Relaxed structures: NbN

In NbN, one N atom in 18 was replaced by C, O or S. All runs used one cell of 36 atoms, in which the atoms and the lattice relaxed.

S substituting for N in NbN (P-6m2), 1 in 18, relaxed in PBEsol (Quantum ESPRESSO):
{"group": "R3m", "cell": {"a": 8.871, "c": 17.272}, "sites": [["N", "3a", 0, 0, 0.1114], ["N", "3a", 0, 0, 0.2788], ["N", "3a", 0, 0, 0.4443], ["N", "3a", 0, 0, 0.609], ["N", "3a", 0, 0, 0.9456], ["N", "18c", 0.0006, 0.3312, 0.1111], ["N", "18c", 0.0008, 0.332, 0.2778], ["Nb", "9b", 0.1, 0.55, 0.5307], ["Nb", "9b", 0.1003, 0.5502, 0.3579], ["Nb", "9b", 0.1109, 0.2217, 0.0284], ["Nb", "9b", 0.1109, 0.2218, 0.1945], ["Nb", "9b", 0.1109, 0.5555, 0.0281], ["Nb", "9b", 0.111, 0.222, 0.527], ["S", "3a", 0, 0, 0.7777]]}
